Computed properties of BaAgPO4 (I-4)

BaAgPO4 was derived from BaAgPS4 (I-4) by replacing S by O.

How was it computed?
HSE06: hybrid DFT (VASP), gave the structure
r2SCAN: meta-GGA DFT (VASP), relaxed for itself
SevenNet-0: machine-learned potential, relaxed for itself

Computing times, on virtual CPUs of a shared Intel Xeon server
Method | k-points | One run
HSE06 (VASP) | 2×2×2 | 2.6 min on 1 CPU
r2SCAN (VASP) | 5×5×5 | 3.2 min on 1 CPU
MGGAC (VASP) | 5×5×5 | 2.7 min on 1 CPU
mBJ (VASP) | 5×5×5 | 4.8 min on 1 CPU
SevenNet-0 | n/a | under 1 s on 1 CPU
One run is the wall time to compute the 7-atom cell from scratch, at fixed geometry with those k-points, plus any analysis of its bands, orbitals and charges, which differs between methods. Semilocal runs correct the energies, forces and stresses of HSE06 (VASP) for a coarse k-mesh, and a single run's time leaves them out.

A machine-learned potential finds that this structure, once disturbed, distorts and gains at least 20 meV per atom. The formation energy's elemental references include orthorhombic P. Optical values are for the mean permittivity over polarisations, from direct transitions, broadened by 0.1 eV or more, and lack excitons, local fields and phonons. They have a k-mesh of their own (8×8×8), which can leave them a few per cent off. For HSE06 they come from its own bands, often on a coarser mesh. The onset of absorption is not the band gap. In tests on known crystals, it was typically 23% too low in PBEsol and 8% too low in r2SCAN, but 9% too high with the hybrid HSE06. In tests on transparent crystals, the index at 589 nm was typically 11% too high in PBEsol and 6% too high in r2SCAN, and 3 or 4% off with the hybrid HSE06. The HSE06 k-mesh is coarse, which can put its gap about 0.1 eV off.

What does the calculation predict?
Property | HSE06 | r2SCAN | SevenNet-0
Band gap (eV) | 4.19 | 2.81 | n/a
Formation energy (eV/atom) | −2.297 | −2.339 | −2.160
Volume per atom (Å³) | 19.14 | 18.79 | 19.86
Onset of strong absorption (10 per μm), in eV | 7.15 | 5.91 | n/a
Reflectance at 589 nm (%) | 5.2 | 6.7 | n/a
Refractive index at 589 nm | 1.59 | 1.70 | n/a

In HSE06 the gap is indirect; the conduction edge is mainly Ag s and O s. PBEsol+D3(BJ) in the program GPAW has no result, as it relaxes the parent to another structure.

What is known of its stability?
At 0 K, PBEsol in the program VASP finds it unstable, with imaginary vibration at the zone centre (down to 38i cm⁻¹).

Where are the atoms?
The crystal is tetragonal (I-4). Its primitive cell in extended XYZ format, in Å:
7
Lattice="-2.8955 2.8955 3.9959 2.8955 -2.8955 3.9959 2.8955 2.8955 -3.9959" pbc="T T T"
P 2.896 0 1.998
O 2.1 -0.998 2.859
O 3.893 -0.796 1.137
O 3.691 0.998 2.859
O 1.898 0.796 1.137
Ag 0 0 0
Ba 0 0 3.996

Ba has 4 O at 2.59 Å; Ag has 4 O at 2.35 Å; P has 4 O at 1.54 Å.